Crystal record: MnZnTe3O8 (C2)

The starting structure is that of NiZnTe3O8 (C2), with Ni replaced by Mn.

Method
VASP relaxed the atoms and the lattice in PBE+U, with PBE PAW potentials (O, Mn_pv, Zn, Te), a 520 eV cutoff, Gaussian smearing of 0.05 eV, U = 3.9 eV on Mn d and 5×5×2 k-points along the computed cell's own vectors. r2SCAN was run once at that geometry, with no U, from the same starting spins. The spins are collinear and spin–orbit coupling is left out, so no moment has an orbital part. An atom's moment is the part within a sphere round it, so the atoms' moments needn't add up to the cell's. In a test, such moments on V to Ni lay typically 0.2 to 0.4 μB from measured ordered moments. In a test, a search of spin orders like the one below ended with antiparallel spins for three in four known antiferromagnets, and with parallel ones for seven in eight ferromagnets.

Computing times, on virtual CPUs of a shared Intel Xeon server
Method | k-points | Work | Runs | Total CPU time
PBE+U (VASP) | 5×5×2 | 1 cell of 26 atoms, relaxed | 5 | 4.2 h
r2SCAN (VASP) | 5×5×2 | 1 cell of 26 atoms, fixed geometry | 1 | 2.4 h
A total includes any relaxation, mostly from another method's geometry, and further runs for band edges, spin states, other properties or references, whose cells and meshes can differ.

The PBE+U formation energy is against the pure elements, each relaxed by the same method but with no U on Mn. It includes the fitted corrections of Wang et al. (2021) that the Materials Project uses: −0.687 eV for each O and −1.668 eV for each Mn. In a test on known compounds, such values lay typically 0.05 eV per atom from measured enthalpies, and over 0.18 in one case of ten. It doesn't show whether the crystal is stable against other compounds.

Results
Net spin moment of the 26-atom cell: PBE+U gives 0.00 μB, r2SCAN gives 0.00 μB
Formation energy: PBE+U gives −1.671 eV/atom
Volume: PBE+U gives 16.02 Å³ per atom

In PBE+U the state given has antiparallel spins that cancel, and a gap at the computed k-points. Its spins started with sizes of 5 μB on Mn. The crystal was first relaxed from a start with parallel spins, and one other pattern of signs was then tried at that geometry. That lay 7 meV per atom of Mn below the first state, so it was relaxed in its turn and is the one given. The first had parallel spins, with a net moment of 10.00 μB for this cell. So small a difference leaves the true order open. The relaxation kept the symmetry of the atoms and their starting spins. Any distortions of under 0.02 Å were then averaged out.

Structure
The crystal is monoclinic (C2). Its 26-atom cell in fractional coordinates:
a, b, c = 7.042, 7.042, 12.014 Å; α, β, γ = 98.11°, 98.11°, 45.04°
O 0.2331 0.2369 0.2157
O 0.7631 0.7669 0.7843
O 0.7917 0.7338 0.2832
O 0.2662 0.2083 0.7168
O 0.4905 0.6691 0.1051
O 0.3309 0.5095 0.8949
O 0.5 0.3451 0.3947
O 0.6549 0.5 0.6053
O 0.5026 0.727 0.391
O 0.273 0.4974 0.609
O 0.4923 0.2772 0.1074
O 0.7228 0.5077 0.8926
O 0.0628 0.3192 0.4367
O 0.6808 0.9372 0.5633
O 0.9238 0.6739 0.0626
O 0.3261 0.0762 0.9374
Mn 0.4756 0.0647 0.3992
Mn 0.9353 0.5244 0.6008
Zn 0.5194 0.9349 0.0926
Zn 0.0651 0.4806 0.9074
Te 0.8264 0.4426 0.3054
Te 0.5574 0.1736 0.6946
Te 0.1657 0.5494 0.1938
Te 0.4506 0.8343 0.8062
Te 0.3615 0.6385 0.5
Te 0.6267 0.3733 0

Spin moments in μB, in the same order of atoms:
PBE+U: 0.01 −0.01 0.01 −0.01 0.00 0.00 0.01 −0.01 0.01 −0.01 0.00 0.00 0.00 0.00 0.00 0.00 4.61 −4.61 0.00 0.00 0.01 −0.01 0.00 0.00 0.00 0.00
r2SCAN: 0.02 −0.02 0.01 −0.01 0.00 0.00 0.02 −0.02 0.02 −0.02 0.00 0.00 0.00 0.00 0.00 0.00 4.53 −4.53 0.00 0.00 0.01 −0.01 0.00 0.00 0.00 0.00